Computed properties of Ti6NbMoCo16 (I-42m)

Ti6NbMoCo16 was modelled from Ti3NbCo8 (P-4m2; itself made from TiCo2 by substitution) by replacing 50% of the Nb by Mo in an ordered pattern.

Structure relaxed by PBEsol in the program GPAW. Relaxed separately: the machine-learned potential SevenNet-l3i5.

Computing times, on virtual CPUs of a shared server
Method | k-points | One run
PBEsol (GPAW) | 5×5×5 | 22 min on 8 CPUs
SevenNet-l3i5 | n/a | 1.6 s on 1 CPU
One run is the wall time to compute the 24-atom cell from scratch, at fixed geometry with those k-points, plus any analysis of its bands, orbitals and charges, which differs between methods.

The density of states is a broadened average over interpolated bands, and can be 20% or more from the value at the Fermi level itself. The spins were started parallel, and another order may lie lower.

Formation energy (eV/atom): PBEsol gives −0.279, SevenNet-l3i5 gives −0.301
Spin moment per atom (μB): PBEsol gives 0.17
Volume per atom (Å³): PBEsol gives 11.84, SevenNet-l3i5 gives 12.30
Bulk modulus (GPa): SevenNet-l3i5 gives 197
Density of states within 0.4 eV of E_F (states/eV per atom): PBEsol gives 1.47

It has no band gap in PBEsol, and the states at the Fermi level are mainly Co d.

At 0 K, SevenNet-l3i5 finds no imaginary vibration at the zone centre.

{"space_group": "I-42m (No. 121)", "abc_angstrom": [6.574, 6.574, 13.151], "angles": [90, 90, 90], "sites": [["Ti", "8i", 0.2446, 0.2446, 0.3752], ["Ti", "4d", 0, 0.5, 0.25], ["Co", "8i", 0.1247, 0.1247, 0.6876], ["Co", "8i", 0.1244, 0.1244, 0.1875], ["Co", "16j", 0.1256, 0.3759, 0.0622], ["Mo", "2b", 0, 0, 0.5], ["Nb", "2a", 0, 0, 0]]}